Tetragonal Ra4SrO5 from first principles

This crystal was modelled from Ba4SrO5 (I4/m) by replacing Ba by Ra.

Structure relaxed by r2SCAN in our DFT code. Also run on that structure: the hybrid HSE06 (our DFT code). Relaxed separately: PBEsol (our DFT code).

Computing times, on virtual CPUs of a shared AMD EPYC server
Method | k-points | One run
r2SCAN (our DFT code) | 5×5×5 | 57 s on 1 CPU
PBEsol (our DFT code) | 5×5×5 | 35 s on 1 CPU
TPSS (VASP) | 5×5×5 | not given
DD-r2SCANH (VASP) | 3×3×3 | not given
HSE06 (our DFT code) | 3×3×3 | 57 s on 2 CPUs
One run is the wall time to compute the 10-atom cell from scratch, at fixed geometry with those k-points, plus any analysis of its bands, orbitals and charges, which differs between methods. One run of DD-r2SCANH (VASP) leaves out the run for its permittivity. Semilocal runs correct the energies, forces and stresses of HSE06 (our DFT code) for a coarse k-mesh, and a single run's time leaves them out.

Spin-orbit coupling is left out of the properties listed below, though the crystal holds Ra. The HSE06 k-mesh is coarse, which can put its gap about 0.05 eV off.

The crystal is tetragonal (I4/m). Its primitive cell in extended XYZ format, in Å:
10
Lattice="-6.2828 -2.8116 0 6.2828 -2.8116 0 0 2.8116 6.2828" pbc="T T T"
O 0 -2.812 0
O 3.941 0 5.13
O -3.941 -2.812 1.153
O -1.153 0 2.342
O 1.153 -2.812 3.941
Sr 0 0 0
Ra 1.224 0 3.776
Ra -1.224 -2.812 2.507
Ra -2.507 0 5.059
Ra 2.507 -2.812 1.224

Ra has 6 O at 2.78 to 3.04 Å; Sr has 6 O at 2.61 to 2.81 Å.

Band gap (eV): r2SCAN gives 2.42, HSE06 gives 3.30, PBEsol gives 1.85
Formation energy (eV/atom): r2SCAN gives −2.591, PBEsol gives −2.423
Volume per atom (Å³): r2SCAN gives 22.20, PBEsol gives 21.52
Bulk modulus (GPa): PBEsol gives 70
Harmonic-mean hole mass (m_e): r2SCAN gives 0.93, HSE06 gives 0.87, PBEsol gives 0.90
Long-wavelength refractive index: r2SCAN gives 1.98, PBEsol gives 2.09

In r2SCAN the gap is direct; the valence edge is mainly O p; the conduction edge is mainly Ra d. The hybrid DD-r2SCANH in the program VASP disagrees on the band gap, giving 4.35 eV.

At 0 K, r2SCAN finds it unstable, with imaginary vibration at the zone centre (down to 64i cm⁻¹).